Relaxed structures: Zr6AuSn

In Zr6AuSn, every Au atom was replaced by Cu, Ag or Pt. Each began in the structure of Zr6AuSn, and the atoms and the lattice relaxed within its symmetry.

Zr6AuSn (Pm-3), relaxed in PBEsol (VASP):
{"group": "Pm-3", "cell": {"a": 5.497}, "sites": [["Au", "1a", 0, 0, 0], ["Sn", "1b", 0.5, 0.5, 0.5], ["Zr", "6f", 0, 0.5, 0.245]]}

Zr6AuSn (Pm-3), relaxed in WC (GPAW):
{"group": "Pm-3", "cell": {"a": 5.499}, "sites": [["Au", "1a", 0, 0, 0], ["Sn", "1b", 0.5, 0.5, 0.5], ["Zr", "6f", 0, 0.5, 0.2451]]}

Zr6AuSn (Pm-3), relaxed in OFR2 (VASP):
{"group": "Pm-3", "cell": {"a": 5.521}, "sites": [["Au", "1a", 0, 0, 0], ["Sn", "1b", 0.5, 0.5, 0.5], ["Zr", "6f", 0, 0.5, 0.245]]}

Zr6AuSn (Pm-3), relaxed in r2SCAN+rVV10 (VASP):
{"group": "Pm-3", "cell": {"a": 5.547}, "sites": [["Au", "1a", 0, 0, 0], ["Sn", "1b", 0.5, 0.5, 0.5], ["Zr", "6f", 0, 0.5, 0.2444]]}

Zr6AuSn (Pm-3), relaxed in AM05 (SIESTA):
{"group": "Pm-3", "cell": {"a": 5.502}, "sites": [["Au", "1a", 0, 0, 0], ["Sn", "1b", 0.5, 0.5, 0.5], ["Zr", "6f", 0, 0.5, 0.2449]]}

Zr6CuSn (Pm-3), relaxed in PBEsol (VASP):
{"group": "Pm-3", "cell": {"a": 5.47}, "sites": [["Cu", "1a", 0, 0, 0], ["Sn", "1b", 0.5, 0.5, 0.5], ["Zr", "6f", 0, 0.5, 0.2443]]}

Zr6CuSn (Pm-3), relaxed in WC (GPAW):
{"group": "Pm-3", "cell": {"a": 5.468}, "sites": [["Cu", "1a", 0, 0, 0], ["Sn", "1b", 0.5, 0.5, 0.5], ["Zr", "6f", 0, 0.5, 0.2442]]}

Zr6CuSn (Pm-3), relaxed in OFR2 (VASP):
{"group": "Pm-3", "cell": {"a": 5.495}, "sites": [["Cu", "1a", 0, 0, 0], ["Sn", "1b", 0.5, 0.5, 0.5], ["Zr", "6f", 0, 0.5, 0.2443]]}

Zr6CuSn (Pm-3), relaxed in AM05 (SIESTA):
{"group": "Pm-3", "cell": {"a": 5.472}, "sites": [["Cu", "1a", 0, 0, 0], ["Sn", "1b", 0.5, 0.5, 0.5], ["Zr", "6f", 0, 0.5, 0.2439]]}

Zr6AgSn (Pm-3), relaxed in PBEsol (VASP):
{"group": "Pm-3", "cell": {"a": 5.517}, "sites": [["Ag", "1a", 0, 0, 0], ["Sn", "1b", 0.5, 0.5, 0.5], ["Zr", "6f", 0, 0.5, 0.2464]]}

Zr6AgSn (Pm-3), relaxed in WC (GPAW):
{"group": "Pm-3", "cell": {"a": 5.515}, "sites": [["Ag", "1a", 0, 0, 0], ["Sn", "1b", 0.5, 0.5, 0.5], ["Zr", "6f", 0, 0.5, 0.2463]]}

Zr6AgSn (Pm-3), relaxed in OFR2 (VASP):
{"group": "Pm-3", "cell": {"a": 5.542}, "sites": [["Ag", "1a", 0, 0, 0], ["Sn", "1b", 0.5, 0.5, 0.5], ["Zr", "6f", 0, 0.5, 0.2464]]}

Zr6AgSn (Pm-3), relaxed in AM05 (SIESTA):
{"group": "Pm-3", "cell": {"a": 5.525}, "sites": [["Ag", "1a", 0, 0, 0], ["Sn", "1b", 0.5, 0.5, 0.5], ["Zr", "6f", 0, 0.5, 0.2463]]}

Zr6PtSn (Pm-3), relaxed in PBEsol (VASP):
{"group": "Pm-3", "cell": {"a": 5.464}, "sites": [["Pt", "1a", 0, 0, 0], ["Sn", "1b", 0.5, 0.5, 0.5], ["Zr", "6f", 0, 0.5, 0.2428]]}

Zr6PtSn (Pm-3), relaxed in WC (GPAW):
{"group": "Pm-3", "cell": {"a": 5.465}, "sites": [["Pt", "1a", 0, 0, 0], ["Sn", "1b", 0.5, 0.5, 0.5], ["Zr", "6f", 0, 0.5, 0.243]]}

Zr6PtSn (Pm-3), relaxed in OFR2 (VASP):
{"group": "Pm-3", "cell": {"a": 5.487}, "sites": [["Pt", "1a", 0, 0, 0], ["Sn", "1b", 0.5, 0.5, 0.5], ["Zr", "6f", 0, 0.5, 0.2427]]}

Zr6PtSn (Pm-3), relaxed in r2SCAN+rVV10 (VASP):
{"group": "Pm-3", "cell": {"a": 5.514}, "sites": [["Pt", "1a", 0, 0, 0], ["Sn", "1b", 0.5, 0.5, 0.5], ["Zr", "6f", 0, 0.5, 0.2418]]}

Zr6PtSn (Pm-3), relaxed in AM05 (SIESTA):
{"group": "Pm-3", "cell": {"a": 5.468}, "sites": [["Pt", "1a", 0, 0, 0], ["Sn", "1b", 0.5, 0.5, 0.5], ["Zr", "6f", 0, 0.5, 0.2425]]}
